Relaxed structures: Y5GeTe4

The outermost plane of Y on both faces of a (001) film of Y5GeTe4 was replaced by Sc, La or Lu. The film has 30 atoms in its cell. They relaxed, at the in-plane lattice that an earlier step gave it.

A (001) film of Y5GeTe4, about 9 Å thick, relaxed in PBEsol:
30
Lattice="9.5626 0 0 0 9.5626 0 0 0 19.0099" pbc="T T F"
Te 5.684 1.889 6.289
Te 1.889 3.878 6.289
Te 7.674 5.684 6.289
Te 3.878 7.674 6.289
Ge 0 0 6.512
Y 2.671 0.92 6.633
Y 8.643 2.671 6.633
Y 0.92 6.892 6.633
Y 6.892 8.643 6.633
Y 4.781 4.781 6.782
Y 0 0 9.505
Te 2.941 0.867 9.505
Y 5.736 2.12 9.505
Te 8.696 2.941 9.505
Y 2.12 3.827 9.505
Ge 4.781 4.781 9.505
Y 7.442 5.736 9.505
Te 0.867 6.621 9.505
Y 3.827 7.442 9.505
Te 6.621 8.696 9.505
Y 4.781 4.781 12.228
Y 2.671 0.92 12.377
Y 8.643 2.671 12.377
Y 0.92 6.892 12.377
Y 6.892 8.643 12.377
Ge 0 0 12.498
Te 5.684 1.889 12.721
Te 1.889 3.878 12.721
Te 7.674 5.684 12.721
Te 3.878 7.674 12.721

A (001) film of Y5GeTe4, about 9 Å thick, relaxed in r2SCAN:
30
Lattice="9.5626 0 0 0 9.5626 0 0 0 19.0099" pbc="T T F"
Te 5.684 1.892 6.211
Te 1.892 3.878 6.211
Te 7.671 5.684 6.211
Te 3.878 7.671 6.211
Ge 0 0 6.468
Y 2.667 0.915 6.592
Y 8.647 2.667 6.592
Y 0.915 6.895 6.592
Y 6.895 8.647 6.592
Y 4.781 4.781 6.763
Y 0 0 9.505
Te 2.937 0.867 9.505
Y 5.729 2.127 9.505
Te 8.695 2.937 9.505
Y 2.127 3.834 9.505
Ge 4.781 4.781 9.505
Y 7.435 5.729 9.505
Te 0.867 6.625 9.505
Y 3.834 7.435 9.505
Te 6.625 8.695 9.505
Y 4.781 4.781 12.246
Y 2.667 0.915 12.418
Y 8.647 2.667 12.418
Y 0.915 6.895 12.418
Y 6.895 8.647 12.418
Ge 0 0 12.542
Te 5.684 1.892 12.799
Te 1.892 3.878 12.799
Te 7.671 5.684 12.799
Te 3.878 7.671 12.799

A (001) film of Y5GeTe4, about 9 Å thick, with Sc for the outermost Y, relaxed in PBEsol:
30
Lattice="9.5626 0 0 0 9.5626 0 0 0 19.4279" pbc="T T F"
Te 5.809 1.942 6.605
Te 1.942 3.754 6.605
Te 7.621 5.809 6.605
Te 3.754 7.621 6.605
Ge 0 0 6.744
Sc 2.532 0.792 6.971
Sc 8.771 2.532 6.971
Sc 0.792 7.031 6.971
Sc 7.031 8.771 6.971
Sc 4.781 4.781 7.117
Y 0 0 9.714
Te 2.964 0.858 9.714
Y 5.788 2.119 9.714
Te 8.704 2.964 9.714
Y 2.119 3.774 9.714
Ge 4.781 4.781 9.714
Y 7.444 5.788 9.714
Te 0.858 6.599 9.714
Y 3.774 7.444 9.714
Te 6.599 8.704 9.714
Sc 4.781 4.781 12.311
Sc 2.532 0.792 12.456
Sc 8.771 2.532 12.456
Sc 0.792 7.031 12.456
Sc 7.031 8.771 12.456
Ge 0 0 12.684
Te 5.809 1.942 12.823
Te 1.942 3.754 12.823
Te 7.621 5.809 12.823
Te 3.754 7.621 12.823

A (001) film of Y5GeTe4, about 9 Å thick, with Sc for the outermost Y, relaxed in r2SCAN:
30
Lattice="9.5626 0 0 0 9.5626 0 0 0 19.4279" pbc="T T F"
Te 5.799 1.939 6.553
Te 1.939 3.763 6.553
Te 7.624 5.799 6.553
Te 3.763 7.624 6.553
Ge 0 0 6.703
Sc 2.529 0.796 6.933
Sc 8.767 2.529 6.933
Sc 0.796 7.034 6.933
Sc 7.034 8.767 6.933
Sc 4.781 4.781 7.098
Y 0 0 9.714
Te 2.953 0.866 9.714
Y 5.774 2.115 9.714
Te 8.697 2.953 9.714
Y 2.115 3.788 9.714
Ge 4.781 4.781 9.714
Y 7.448 5.774 9.714
Te 0.866 6.609 9.714
Y 3.788 7.448 9.714
Te 6.609 8.697 9.714
Sc 4.781 4.781 12.33
Sc 2.529 0.796 12.495
Sc 8.767 2.529 12.495
Sc 0.796 7.034 12.495
Sc 7.034 8.767 12.495
Ge 0 0 12.724
Te 5.799 1.939 12.875
Te 1.939 3.763 12.875
Te 7.624 5.799 12.875
Te 3.763 7.624 12.875

A (001) film of Y5GeTe4, about 9 Å thick, with La for the outermost Y, relaxed in PBEsol:
30
Lattice="9.5626 0 0 0 9.5626 0 0 0 19.4279" pbc="T T F"
Te 5.693 1.892 6.39
Te 1.892 3.87 6.39
Te 7.67 5.693 6.39
Te 3.87 7.67 6.39
La 2.747 0.942 6.7
La 8.621 2.747 6.7
La 0.942 6.815 6.7
La 6.815 8.621 6.7
Ge 0 0 6.789
La 4.781 4.781 6.837
Y 0 0 9.714
Te 2.932 0.869 9.714
Y 5.717 2.115 9.714
Te 8.694 2.932 9.714
Y 2.115 3.846 9.714
Ge 4.781 4.781 9.714
Y 7.447 5.717 9.714
Te 0.869 6.631 9.714
Y 3.846 7.447 9.714
Te 6.631 8.694 9.714
Ge 0 0 12.639
La 4.781 4.781 12.591
La 2.747 0.942 12.728
La 8.621 2.747 12.728
La 0.942 6.815 12.728
La 6.815 8.621 12.728
Te 5.693 1.892 13.038
Te 1.892 3.87 13.038
Te 7.67 5.693 13.038
Te 3.87 7.67 13.038

A (001) film of Y5GeTe4, about 9 Å thick, with La for the outermost Y, relaxed in r2SCAN:
30
Lattice="9.5626 0 0 0 9.5626 0 0 0 19.4279" pbc="T T F"
Te 5.697 1.898 6.199
Te 1.898 3.865 6.199
Te 7.665 5.697 6.199
Te 3.865 7.665 6.199
La 2.748 0.94 6.65
La 8.623 2.748 6.65
La 0.94 6.815 6.65
La 6.815 8.623 6.65
Ge 0 0 6.772
La 4.781 4.781 6.809
Y 0 0 9.714
Te 2.94 0.858 9.714
Y 5.716 2.14 9.714
Te 8.705 2.94 9.714
Y 2.14 3.847 9.714
Ge 4.781 4.781 9.714
Y 7.422 5.716 9.714
Te 0.858 6.623 9.714
Y 3.847 7.422 9.714
Te 6.623 8.705 9.714
La 4.781 4.781 12.619
Ge 0 0 12.656
La 2.748 0.94 12.778
La 8.623 2.748 12.778
La 0.94 6.815 12.778
La 6.815 8.623 12.778
Te 5.697 1.898 13.228
Te 1.898 3.865 13.228
Te 7.665 5.697 13.228
Te 3.865 7.665 13.228

A (001) film of Y5GeTe4, about 9 Å thick, with Lu for the outermost Y, relaxed in PBEsol:
30
Lattice="9.5626 0 0 0 9.5626 0 0 0 19.4279" pbc="T T F"
Te 5.682 1.891 6.533
Te 1.891 3.88 6.533
Te 7.671 5.682 6.533
Te 3.88 7.671 6.533
Ge 0 0 6.69
Lu 2.615 0.9 6.898
Lu 8.662 2.615 6.898
Lu 0.9 6.948 6.898
Lu 6.948 8.662 6.898
Lu 4.781 4.781 7.057
Y 0 0 9.714
Te 2.954 0.864 9.714
Y 5.756 2.122 9.714
Te 8.699 2.954 9.714
Y 2.122 3.806 9.714
Ge 4.781 4.781 9.714
Y 7.44 5.756 9.714
Te 0.864 6.609 9.714
Y 3.806 7.44 9.714
Te 6.609 8.699 9.714
Lu 4.781 4.781 12.371
Lu 2.615 0.9 12.53
Lu 8.662 2.615 12.53
Lu 0.9 6.948 12.53
Lu 6.948 8.662 12.53
Ge 0 0 12.738
Te 5.682 1.891 12.894
Te 1.891 3.88 12.894
Te 7.671 5.682 12.894
Te 3.88 7.671 12.894

A (001) film of Y5GeTe4, about 9 Å thick, with Lu for the outermost Y, relaxed in r2SCAN:
30
Lattice="9.5626 0 0 0 9.5626 0 0 0 19.4279" pbc="T T F"
Te 5.686 1.897 6.468
Te 1.897 3.876 6.468
Te 7.665 5.686 6.468
Te 3.876 7.665 6.468
Ge 0 0 6.64
Lu 2.612 0.89 6.869
Lu 8.673 2.612 6.869
Lu 0.89 6.951 6.869
Lu 6.951 8.673 6.869
Lu 4.781 4.781 7.042
Y 0 0 9.714
Te 2.947 0.867 9.714
Y 5.752 2.12 9.714
Te 8.696 2.947 9.714
Y 2.12 3.811 9.714
Ge 4.781 4.781 9.714
Y 7.443 5.752 9.714
Te 0.867 6.616 9.714
Y 3.811 7.443 9.714
Te 6.616 8.696 9.714
Lu 4.781 4.781 12.386
Lu 2.612 0.89 12.559
Lu 8.673 2.612 12.559
Lu 0.89 6.951 12.559
Lu 6.951 8.673 12.559
Ge 0 0 12.788
Te 5.686 1.897 12.96
Te 1.897 3.876 12.96
Te 7.665 5.686 12.96
Te 3.876 7.665 12.96
